Computed properties of Mo2SiGe (P21)

Mo2SiGe was derived from Cr2SiGe (P21; itself made from CrSi by substitution) by replacing Cr by Mo.

Structure relaxed by PBE in a DFT program. Relaxed separately: the machine-learned potential SevenNet-l3i5.

Computing times, on virtual CPUs of a shared Intel Xeon (Granite Rapids) server
Method | k-points | One run
PBE | 8×8×8 | 2.9 min on 2 CPUs
r2SCAN | 8×8×8 | 4.1 min on 1 CPU
SevenNet-l3i5 | n/a | 1 s on 1 CPU
One run is the wall time to compute the 8-atom cell from scratch, at fixed geometry with those k-points, plus any analysis of its bands, orbitals and charges, which differs between methods.

The density of states is a broadened average over interpolated bands, and can be 20% or more from the value at the Fermi level itself.

Property | Method and value
Formation energy (eV/atom) | PBE gives −0.225, SevenNet-l3i5 gives −0.287
Volume per atom (Å³) | PBE gives 15.06, SevenNet-l3i5 gives 14.91
Bulk modulus (GPa) | SevenNet-l3i5 gives 191
Density of states at E_F (states/eV per atom) | PBE gives 0.70

It has no band gap in PBE, and the states at the Fermi level are mainly Mo d.

At 0 K, SevenNet-l3i5 finds no imaginary vibration in a supercell of 64 atoms.

The crystal is monoclinic (P21). Its primitive cell in extended XYZ format, in Å:
8
Lattice="4.9429 0 -0.0324 0 4.9359 0 -0.0324 0 4.9398" pbc="T T T"
Si 1.996 3.224 0.746
Si 2.915 0.756 4.162
Mo 1.932 0.669 1.751
Mo 0.567 1.79 4.292
Mo 2.979 3.137 3.157
Mo 4.344 4.258 0.615
Ge 0.468 4.189 3.215
Ge 4.442 1.721 1.693